Relaxed structures: LiGaS2

One point defect at a time was put into LiGaS2: S vacancy (next to 1 Ga and 3 Li); S vacancy (next to 3 Ga and 1 Li). The perfect cell has 32 atoms. Its lattice was held, and the atoms relaxed.

A neutral S vacancy (next to 1 Ga and 3 Li) in LiGaS2 (Pmn21), 32-atom cell, relaxed in PBEsol (GPAW):
31
Lattice="-7.6066 0 -5.3627 7.6066 0 -5.3627 0 -7.9504 -5.3627" pbc="T T T"
Ga 0 -5.533 -14.456
Li -1.982 -6.971 -11.273
Li 1.982 -6.971 -11.273
S 0 -3.038 -10.11
S 0 -6.888 -9.975
S -3.926 -6.857 -9.902
S 3.926 -6.857 -9.902
Ga 0 -5.013 -8.859
Ga -3.856 -4.967 -8.784
Ga 3.856 -4.967 -8.784
Li 0 -1.08 -8.58
Li -3.84 -0.921 -8.616
Li 3.84 -0.921 -8.616
S -5.715 -4.907 -7.397
S -1.887 -4.855 -7.42
S 1.887 -4.855 -7.42
S 5.715 -4.907 -7.397
S -5.751 -1.04 -7.252
S -1.919 -1.011 -7.278
S 1.919 -1.011 -7.278
S 5.751 -1.04 -7.252
Ga -5.685 -2.949 -6.174
Ga 5.685 -2.949 -6.174
Li -1.974 -6.963 -6.088
Li 1.974 -6.963 -6.088
Ga -1.844 -2.873 -6.116
Ga 1.844 -2.873 -6.116
S 0 -3.136 -4.709
S -3.783 -3.007 -4.723
S 3.783 -3.007 -4.723
Li 0 -0.994 -3.342

A neutral S vacancy (next to 3 Ga and 1 Li) in LiGaS2 (Pmn21), 32-atom cell, relaxed in PBEsol (GPAW):
31
Lattice="-7.6066 0 -5.3627 7.6066 0 -5.3627 0 -7.9504 -5.3627" pbc="T T T"
S 0.195 -6.599 -14.872
Ga 0.186 -4.689 -13.727
Li -1.922 -7.017 -11.539
Li 1.997 -7.268 -11.186
Li -5.841 -7.032 -11.234
Li 5.954 -6.993 -11.019
S -0.023 -6.757 -10.143
S -0.069 -2.945 -10.091
S -3.798 -7.032 -10.031
S -3.914 -3.106 -9.985
S 3.897 -6.888 -9.911
Ga -3.305 -5.151 -9.134
Ga 0.066 -4.946 -8.909
Ga 3.789 -4.948 -8.894
Li 3.849 -1.123 -8.703
Li -3.906 -0.902 -8.555
Li 0.079 -0.848 -8.552
S -1.796 -4.995 -7.403
S 1.882 -4.966 -7.419
S 5.585 -4.744 -7.36
S -1.918 -1.144 -7.365
S 1.991 -1.184 -7.255
S -5.837 -1.06 -7.27
S 5.657 -0.916 -7.176
Ga -6.181 -3.159 -6.638
Ga -2.016 -2.963 -6.154
Ga 1.763 -3.025 -6.109
Ga 5.589 -2.804 -6.074
S -4.044 -3.155 -4.99
S -0.118 -2.982 -4.706
Li -0.096 -0.787 -3.345
